Crystal record: Mg2Hg4Se5S (P1)

This crystal was derived from MgHg2S3 (Imm2) by rearranging the Mg and Hg atoms into a pattern of space group Cm, then replacing 83.3% of the S by Se in an ordered pattern.

Method
Structure relaxed by r2SCAN in our DFT code. Relaxed separately: the hybrid HSE06 (VASP) and PBEsol (our DFT code).

Computing times, on virtual CPUs of a shared AMD EPYC server
Method | k-points | One run
r2SCAN (our DFT code) | 4×4×4 | 1.8 min on 2 CPUs
PBEsol (our DFT code) | 4×4×4 | 2.5 min on 1 CPU
r2SCAN+rVV10+SOC (our DFT code) | 4×4×4 | 90 s on 8 CPUs
HSE06 (VASP) | 2×2×2 | not given
One run is the wall time to compute the 12-atom cell from scratch, at fixed geometry with those k-points, plus any analysis of its bands, orbitals and charges, which differs between methods. Semilocal runs correct the energies, forces and stresses of HSE06 (VASP) for a coarse k-mesh, and a single run's time leaves them out.

Spin-orbit coupling is left out of the properties listed below, though the crystal holds Hg. The formation energy's elemental references include the S8 molecule. The HSE06 k-mesh is coarse, which can put its gap about 0.05 eV off.

Structure
Triclinic, P1 (No. 1), with a = 7.393 Å, b = 7.430 Å, c = 7.433 Å, α = 60.0°, β = 80.4°, γ = 70.5°
Mg (0.011, 0.998, 0.999), (0.994, 0.334, 0.334)
Hg (0.497, 0.506, 0.004), (0.500, 0.840, 0.318), (0.996, 0.667, 0.666), (0.498, 0.155, 0.679)
Se (0.881, 0.362, 0.010), (0.881, 0.047, 0.670), (0.379, 0.543, 0.664), (0.883, 0.709, 0.319), (0.364, 0.210, 0.337)
S (0.364, 0.877, 0.999)

Properties
Property | Method and value
Band gap (eV) | r2SCAN gives 0.44, HSE06 gives 0.95, PBEsol gives 0.04
Formation energy (eV/atom) | r2SCAN gives −0.652, HSE06 gives −0.664, PBEsol gives −0.539
Volume per atom (Å³) | r2SCAN gives 27.78, HSE06 gives 27.79, PBEsol gives 27.29
Bulk modulus (GPa) | r2SCAN gives 51, PBEsol gives 51
Harmonic-mean electron mass (m_e) | r2SCAN gives 0.055, HSE06 gives 0.086

In r2SCAN the valence edge is mainly Se p.

Stability
At 0 K, PBEsol finds no imaginary vibration at the zone centre. Its r2SCAN energy of mixing from MgHg2S3 and MgHg2Se3 in the Cm structure is +3 meV/atom.